Crystal record: As4SeS (P-1)

As4SeS was modelled from P2Se (C2/m) by replacing 50% of the Se by S in an ordered pattern, then replacing P by As.

Structure relaxed by r2SCAN+rVV10 in our DFT code. Also run on that structure: the hybrid HSE06 (VASP) and the hybrid PBE0+SOC (our DFT code). Relaxed separately: rVV10 (our DFT code).

Computing times, on virtual CPUs of a shared AMD EPYC server
Method | k-points | One run
r2SCAN+rVV10 (our DFT code) | 5×5×4 | 84 s on 2 CPUs
rVV10 (our DFT code) | 5×5×4 | 2.3 min on 1 CPU
HSE06 (VASP) | 3×3×2 | not given
PBE0+SOC (our DFT code) | 3×3×2 | 3.2 min on 6 CPUs
One run is the wall time to compute the 12-atom cell from scratch, at fixed geometry with those k-points, plus any analysis of its bands, orbitals and charges, which differs between methods.

The formation energy's elemental references include the S8 molecule. PBE0 is a global hybrid on PBE. PBE0 typically makes a semiconductor's gap 0.5 eV too wide.

Property | Method and value
Band gap (eV) | r2SCAN+rVV10 gives 0.21, HSE06 gives 0.61, rVV10 gives 0.00, PBE0+SOC gives 1.17
Formation energy (eV/atom) | r2SCAN+rVV10 gives −0.054, rVV10 gives −0.036
Volume per atom (Å³) | r2SCAN+rVV10 gives 25.82, rVV10 gives 26.28
Bulk modulus (GPa) | rVV10 gives 24
Shear modulus (GPa) | rVV10 gives 13
Highest TO phonon at Γ (cm⁻¹) | r2SCAN+rVV10 gives 377, rVV10 gives 341

The r2SCAN+rVV10 gap is so narrow that the bands may be crossed or inverted.

At 0 K, r2SCAN+rVV10 finds no imaginary vibration at the zone centre.

The crystal is triclinic, P-1 (No. 2), with a = 5.732 Å, b = 6.927 Å, c = 8.462 Å, α = 101.9°, β = 94.8°, γ = 107.5°. Its sites are As 2i (0.087, 0.066, 0.197), 2i (0.089, 0.576, 0.197), 2i (0.162, 0.164, 0.501), 2i (0.159, 0.666, 0.502); S 2i (0.355, 0.880, 0.164); Se 2i (0.379, 0.383, 0.157).